Relaxed structures: MgCo6SbAs3

One point defect at a time was put into MgCo6SbAs3: Co vacancy (4-fold site); Mg-on-Co antisite (4-fold site); Sb-on-Co antisite (4-fold site). The perfect cell has 33 atoms. Its lattice was held, and the atoms relaxed.

MgCo6SbAs3 (P-6m2), spin-polarized, relaxed in r2SCAN:
{"group": "P-6m2", "cell": {"a": 6.974, "c": 3.591}, "sites": [["As", "3k", 0.3616, 0.1808, 0.5], ["Co", "3j", 0.5445, 0.0889, 0], ["Co", "3k", 0.1931, 0.3861, 0.5], ["Mg", "1a", 0, 0, 0], ["Sb", "1c", "1/3", "2/3", 0]]}

MgCo6SbAs3 (P-6m2), spin-polarized, relaxed in PBEsol:
{"group": "P-6m2", "cell": {"a": 6.946, "c": 3.48}, "sites": [["As", "3k", 0.3747, 0.1873, 0.5], ["Co", "3j", 0.542, 0.0839, 0], ["Co", "3k", 0.1893, 0.3786, 0.5], ["Mg", "1a", 0, 0, 0], ["Sb", "1c", "1/3", "2/3", 0]]}

A neutral Co vacancy (4-fold site) in MgCo6SbAs3 (P-6m2), 33-atom cell, spin-polarized, relaxed in r2SCAN:
32
Lattice="6.9743 0 3.5913 -3.4872 6.0399 3.5913 -3.4872 -6.0399 3.5913" pbc="T T T"
Co -1.282 -3.252 3.59
Co 1.291 -3.257 3.577
Mg 0.02 -0.012 3.591
Co 3.466 0.51 3.606
Co 2.176 2.737 3.593
Co -2.215 2.755 3.619
Sb -3.58 -1.97 3.693
Co -0.009 2.369 5.338
Co 1.5 4.854 5.334
As -1.57 -4.964 5.369
As 1.572 -4.934 5.387
Co -3.458 -3.738 5.388
Co 3.521 -3.725 5.44
As 0.027 -2.198 5.405
Co -1.979 -1.177 5.386
Co 2.034 -1.163 5.411
Co 4.918 -1.177 5.436
As -5.017 1.072 5.395
As -1.897 1.086 5.375
As 1.878 1.101 5.4
As 5.085 1.1 5.399
As 3.537 3.808 5.379
As -3.502 3.863 5.374
Co -1.463 4.86 5.363
Sb -3.571 -1.955 7.081
Co 1.264 -3.326 7.165
Mg 0.004 0.01 7.191
Co 3.481 0.541 7.155
Co -3.462 0.569 7.2
Co 2.212 2.749 7.183
Sb 0.019 4.016 7.183
Mg 3.481 6.032 7.174

A neutral Co vacancy (4-fold site) in MgCo6SbAs3 (P-6m2), 33-atom cell, spin-polarized, relaxed in PBEsol:
32
Lattice="6.9456 0 3.4796 -3.4728 6.0151 3.4796 -3.4728 -6.0151 3.4796" pbc="T T T"
Co -1.309 -3.239 3.484
Co 1.323 -3.248 3.485
Mg 0.016 -0.009 3.48
Co 3.474 0.478 3.474
Co -2.199 2.76 3.482
Co 2.151 2.753 3.475
Mg -3.488 5.978 3.499
Sb -3.579 -1.961 3.591
Co 0.008 2.334 5.137
Co 1.52 4.858 5.147
As -1.51 -4.902 5.212
As 1.534 -4.896 5.219
Co -3.472 -3.771 5.23
As 0.017 -2.256 5.227
Co -1.942 -1.123 5.209
Co 1.991 -1.136 5.222
As -4.962 1.114 5.243
As -1.929 1.137 5.215
As 1.947 1.138 5.205
As 4.997 1.102 5.224
As 3.5 3.74 5.196
As -3.485 3.76 5.234
Co -1.494 4.858 5.217
Co 3.499 -3.745 5.292
Co 4.928 -1.174 5.302
Sb -3.564 -1.935 6.848
Mg 0.025 0.032 6.94
Co 1.286 -3.294 6.95
Co -3.45 0.533 6.968
Co 3.455 0.525 6.957
Co 2.181 2.751 6.959
Sb 0.034 3.99 6.959

A neutral Mg-on-Co antisite (4-fold site) in MgCo6SbAs3 (P-6m2), 33-atom cell, spin-polarized, relaxed in r2SCAN:
33
Lattice="6.9743 0 3.5913 -3.4872 6.0399 3.5913 -3.4872 -6.0399 3.5913" pbc="T T T"
Sb -3.335 -2.081 3.481
Co -1.183 -3.288 3.597
Sb 3.41 -1.969 3.591
Mg 0.033 -0.019 3.591
Co 3.496 0.545 3.629
Co 2.256 2.669 3.585
Co -2.182 2.764 3.622
Sb 0.134 3.928 3.701
Co 3.425 -3.743 5.281
Co 4.982 -1.078 5.278
As -1.947 1.026 5.344
As -3.486 3.893 5.331
Co -1.461 4.875 5.284
As -1.583 -4.969 5.365
As 1.512 -4.899 5.387
Co -3.434 -3.665 5.381
As 0.025 -2.185 5.409
Mg -4.9 -1.198 5.387
Co -2.03 -1.233 5.393
As 1.86 1.072 5.443
As 5.112 1.173 5.43
As -5.054 1.257 5.366
As 3.359 3.748 5.408
Co 2.022 -1.172 5.489
Co -0.063 2.264 5.496
Co 1.467 4.946 5.493
Co -2.211 2.739 7.145
Mg 3.389 -5.911 7.206
Co 1.315 -3.298 7.174
Mg -0.161 0.021 7.16
Co -3.461 0.51 7.191
Co 3.49 0.508 7.152
Co 2.178 2.769 7.183

A neutral Mg-on-Co antisite (4-fold site) in MgCo6SbAs3 (P-6m2), 33-atom cell, spin-polarized, relaxed in PBEsol:
33
Lattice="6.9456 0 3.4796 -3.4728 6.0151 3.4796 -3.4728 -6.0151 3.4796" pbc="T T T"
Co -1.236 -3.255 3.489
Sb 3.392 -1.958 3.48
Mg 0.005 -0.003 3.48
Co -3.459 0.471 3.467
Co 3.466 0.516 3.497
Co 2.201 2.698 3.471
Co -2.137 2.761 3.493
Sb 0.138 3.94 3.633
Co 3.434 -3.799 5.076
Co 5.021 -1.078 5.097
Co -1.514 4.898 5.131
As -1.531 -4.894 5.205
As 1.457 -4.851 5.219
Co -3.441 -3.658 5.232
As 0.001 -2.242 5.234
Mg -4.887 -1.188 5.219
Co -2.026 -1.206 5.207
As -1.978 1.071 5.205
As 5.029 1.178 5.234
As -4.966 1.256 5.205
As 3.375 3.673 5.234
As -3.458 3.797 5.181
Co 1.946 -1.138 5.308
As 1.928 1.096 5.258
Co -0.029 2.206 5.342
Co 1.534 4.941 5.363
Sb 3.603 -2.089 6.806
Mg -0.15 -0.02 6.932
Co -2.187 2.755 6.942
Mg 3.415 -5.875 6.986
Co 1.329 -3.245 6.961
Co -3.471 0.471 6.958
Co 2.144 2.772 6.959

A neutral Sb-on-Co antisite (4-fold site) in MgCo6SbAs3 (P-6m2), 33-atom cell, spin-polarized, relaxed in r2SCAN:
33
Lattice="6.9743 0 3.5913 -3.4872 6.0399 3.5913 -3.4872 -6.0399 3.5913" pbc="T T T"
As 1.827 1.11 1.966
Sb -2.895 -2.236 3.106
Mg -3.387 -5.937 3.557
Sb 3.256 -1.925 3.648
Mg -0.069 -0.04 3.612
Co 3.386 0.583 3.723
Co -2.207 2.738 3.674
Co 2.218 2.838 3.678
Sb 0.015 3.981 3.744
Co -1.06 -3.427 3.958
Co 5.111 -0.958 4.894
Co -3.448 -3.473 5.304
As -1.975 1.026 5.288
As 5.205 1.245 5.317
Co -1.54 4.932 5.346
Co -2.141 -1.233 5.35
As -3.511 3.861 5.353
As 1.424 -4.975 5.48
As 0.003 -2.128 5.486
As 1.826 1.102 5.49
As -5.079 1.405 5.57
Co -0.079 2.271 5.583
As 3.35 3.649 5.583
Co 1.479 4.862 5.634
Co 2.008 -1.143 5.739
Co 3.727 0.408 6.933
Co 1.333 -3.293 7.144
Co -2.242 2.686 7.11
Mg -0.409 -0.027 7.166
Co -3.415 0.484 7.231
Co 2.078 2.682 7.262
Sb 2.165 -1.131 8.341
Co -0.171 2.132 8.655

A neutral Sb-on-Co antisite (4-fold site) in MgCo6SbAs3 (P-6m2), 33-atom cell, spin-polarized, relaxed in PBEsol:
33
Lattice="6.9456 0 3.4796 -3.4728 6.0151 3.4796 -3.4728 -6.0151 3.4796" pbc="T T T"
As 1.793 1.092 1.981
Sb -2.964 -2.239 2.979
Co -3.231 0.411 3.257
Mg -3.384 -5.845 3.407
Co 1.182 -3.244 3.413
Sb 3.251 -1.913 3.503
Mg -0.17 -0.047 3.525
Co 3.405 0.57 3.601
Co -2.131 2.702 3.565
Sb 0.056 3.945 3.707
Co -1.17 -3.417 3.912
Co 5.131 -0.961 4.712
As 5.133 1.246 5.13
As 1.36 -4.902 5.239
Co -3.455 -3.476 5.188
Co -2.118 -1.254 5.189
As -2.05 1.03 5.204
As -3.487 3.823 5.157
Co -1.585 4.933 5.169
As 0.064 -2.175 5.309
As 1.877 1.126 5.306
As -5.004 1.442 5.407
As 3.4 3.603 5.363
Co 1.984 -1.085 5.533
Co -0.091 2.166 5.474
Co 1.559 4.882 5.476
Co 1.444 -3.266 6.872
Mg -0.363 -0.111 6.934
Co -1.246 -3.165 6.997
Co -3.514 0.456 6.997
Co 2.105 2.697 7.024
Sb 2.174 -1.092 8.159
Co -0.146 2.053 8.283
